Relaxed structures: Ba2Ir3O8

In Ba2Ir3O8, every Ir atom was replaced by Nb, Mo or Os. Each began in the structure of Ba2Ir3O8, and the atoms and the lattice relaxed within its symmetry.

Ba2Nb3O8 (C2/m), unstable to distortion according to a learned potential, relaxed in PBEsol (VASP):
{"group": "C2/m", "cell": {"a": 12.479, "b": 6.352, "c": 5.284, "beta": 109.06}, "sites": [["Ba", "4i", 0.2189, 0.5, 0.1756], ["Nb", "2a", 0, 0, 0], ["Nb", "4h", 0, 0.2503, 0.5], ["O", "4i", 0.0968, 0, 0.3973], ["O", "4i", 0.0979, 0.5, 0.4793], ["O", "8j", 0.0994, 0.2085, 0.8841]]}

Ba2Mo3O8 (C2/m), spin-polarized, unstable to distortion according to a learned potential, relaxed in PBEsol (VASP):
{"group": "C2/m", "cell": {"a": 12.042, "b": 6.468, "c": 5.441, "beta": 110.72}, "sites": [["Ba", "4i", 0.2174, 0.5, 0.1719], ["Mo", "2a", 0, 0, 0], ["Mo", "4h", 0, 0.2587, 0.5], ["O", "4i", 0.0895, 0, 0.4071], ["O", "4i", 0.1004, 0.5, 0.4857], ["O", "8j", 0.0929, 0.2125, 0.8754]]}

Ba2Os3O8 (C2/m), relaxed in PBEsol (VASP):
{"group": "C2/m", "cell": {"a": 11.595, "b": 6.482, "c": 5.518, "beta": 110.96}, "sites": [["Ba", "4i", 0.2142, 0.5, 0.1771], ["O", "4i", 0.0861, 0, 0.4015], ["O", "4i", 0.0997, 0.5, 0.496], ["O", "8j", 0.0897, 0.211, 0.8729], ["Os", "2a", 0, 0, 0], ["Os", "4h", 0, 0.2548, 0.5]]}

Ba2Nb3O8 (C2/m), held on the lattice of Ba2Ir3O8, relaxed in r2SCAN (VASP):
{"group": "C2/m", "cell": {"a": 11.928, "b": 6.472, "c": 5.466, "beta": 110.48}, "sites": [["Ba", "4i", 0.2112, 0.5, 0.1737], ["Nb", "2a", 0, 0, 0], ["Nb", "4h", 0, 0.2487, 0.5], ["O", "4i", 0.1012, 0, 0.3947], ["O", "4i", 0.1024, 0.5, 0.4998], ["O", "8j", 0.0994, 0.2051, 0.88]]}

Ba2Nb3O8 (C2/m), held on the lattice of Ba2Ir3O8, relaxed in PBEsol (VASP):
{"group": "C2/m", "cell": {"a": 11.768, "b": 6.449, "c": 5.453, "beta": 110.58}, "sites": [["Ba", "4i", 0.2108, 0.5, 0.1719], ["Nb", "2a", 0, 0, 0], ["Nb", "4h", 0, 0.2483, 0.5], ["O", "4i", 0.1017, 0, 0.3962], ["O", "4i", 0.1026, 0.5, 0.4971], ["O", "8j", 0.1012, 0.205, 0.8802]]}
